AuCu2AsSeS3 (Cm)

This crystal was derived from AuCu2AsS4 (P-42m; itself made from Cu3AsS4 by substitution) by replacing 25% of the S by Se in an ordered pattern.

Structure relaxed by PBE in the program Quantum ESPRESSO. Relaxed separately: the machine-learned potential PET-OMat-S.

Computing times, on virtual CPUs of a shared server
Method | k-points | One run
PBE (Quantum ESPRESSO) | 7×7×7 | 4.7 min on 8 CPUs
PET-OMat-S | n/a | under 1 s on 1 CPU
One run is the wall time to compute the 8-atom cell from scratch, at fixed geometry with those k-points, plus any analysis of its bands, orbitals and charges, which differs between methods.

The density of states is a broadened average over interpolated bands, and can be 20% or more from the value at the Fermi level itself. The formation energy's elemental references include the S8 molecule.

data_AuCu2AsSeS3
_symmetry_space_group_name_H-M 'Cm'
_symmetry_Int_Tables_number 8
_cell_length_a 7.903
_cell_length_b 7.841
_cell_length_c 5.415
_cell_angle_alpha 90
_cell_angle_beta 90.52
_cell_angle_gamma 90
loop_
_atom_site_label
_atom_site_fract_x
_atom_site_fract_y
_atom_site_fract_z
Se1 0.2505 0 0.7492
S1 0.4928 0.2589 0.268
S2 0.7502 0 0.714
Cu1 0.2436 0.2527 0.4874
As1 0.9898 0 0.9964
Au1 0.5368 0 0.0294

At 0 K, PET-OMat-S finds no imaginary vibration in a supercell of 64 atoms.

Method | Formation energy (eV/atom) | Volume per atom (Å³) | Bulk modulus (GPa) | Density of states within 0.4 eV of E_F (states/eV per atom)
PBE | −0.070 | 20.97 | n/a | 0.51
PET-OMat-S | −0.075 | 20.85 | 64 | n/a

It has no band gap in PBE, and the states at the Fermi level are mainly S p and Cu d.